MgAs4 (P21/c)

This crystal was modelled from MgP4 (P21/c) by replacing P by As.

VASP relaxed the cell in HSE06, with PBE PAW potentials (Mg, As), a 370 eV cutoff, Gaussian smearing of 0.02 eV, 25% exact exchange screened at 0.2 1/Å, and energies, forces and stresses corrected to twice the k-points along each axis by r2SCAN's change. A copy was also relaxed with r2SCAN (VASP) and the machine-learned potential PET-OMat-S.

Computing times, on virtual CPUs of a shared Intel Xeon server
Method | k-points | One run
HSE06 (VASP) | 3×3×2 | 5.2 min on 1 CPU
r2SCAN (VASP) | 5×5×4 | 3.5 min on 1 CPU
SCAN+rVV10 (VASP) | 5×5×4 | 4.1 min on 1 CPU
r2SCAN+rVV10 (VASP) | 5×5×4 | 3.8 min on 1 CPU
r2SCANh (VASP) | 3×3×2 | 2.5 min on 2 CPUs
G0W0@r2SCAN (VASP) | 4×4×2 | 75 min on 16 CPUs
evGW0@r2SCAN (VASP) | 3×3×2 | 17 min on 16 CPUs
PET-OMat-S | n/a | under 1 s on 1 CPU
One run is the wall time to compute the 10-atom cell from scratch, at fixed geometry with those k-points, plus any analysis of its bands, orbitals and charges, which differs between methods. Semilocal runs correct the energies, forces and stresses of HSE06 (VASP) for a coarse k-mesh, and a single run's time leaves them out.

Optical values are for the mean permittivity over polarisations, from direct transitions, broadened by 0.1 eV or more, and lack excitons, local fields and phonons. They have a k-mesh of their own (8×8×6), which can leave them a few per cent off. For HSE06 they come from its own bands, often on a coarser mesh. The onset of absorption is not the band gap. In tests on known crystals, it was typically 23% too low in PBEsol and 8% too low in r2SCAN, but 9% too high with the hybrid HSE06. In tests on transparent crystals, the index at 589 nm was typically 11% too high in PBEsol and 6% too high in r2SCAN, and 3 or 4% off with the hybrid HSE06. The HSE06 k-mesh is coarse, which can put its gap about 0.05 eV off.

data_MgAs4
_symmetry_space_group_name_H-M 'P21/c'
_symmetry_Int_Tables_number 14
_cell_length_a 5.368
_cell_length_b 5.455
_cell_length_c 8.032
_cell_angle_alpha 90
_cell_angle_beta 98.37
_cell_angle_gamma 90
loop_
_atom_site_label
_atom_site_fract_x
_atom_site_fract_y
_atom_site_fract_z
Mg1 0 0 0
As1 0.2301 0.7091 0.2519
As2 0.3887 0.3784 0.0952

Mg has 6 As at 2.72 to 2.96 Å.

Property | HSE06 | r2SCAN | PET-OMat-S
Band gap (eV) | 0.70 | 0.34 | n/a
Formation energy (eV/atom) | −0.311 | −0.311 | −0.219
Volume per atom (Å³) | 23.27 | 23.40 | 24.05
Onset of strong absorption (10 per μm), in eV | 2.26 | 1.87 | n/a
Reflectance at 589 nm (%) | 34.2 | 38.6 | n/a
Refractive index at 589 nm | 3.78 | 4.15 | n/a

In HSE06 the gap is indirect; the valence edge is mainly As p. The self-consistent evGW0@r2SCAN in the program VASP gives a band gap of 0.75 eV. WC in the program GPAW disagrees on the band gap, giving 0.00 eV. PBEsol in the program VASP disagrees on the band gap, giving 0.00 eV.

At 0 K, PBEsol in the program VASP finds no imaginary vibration at the zone centre.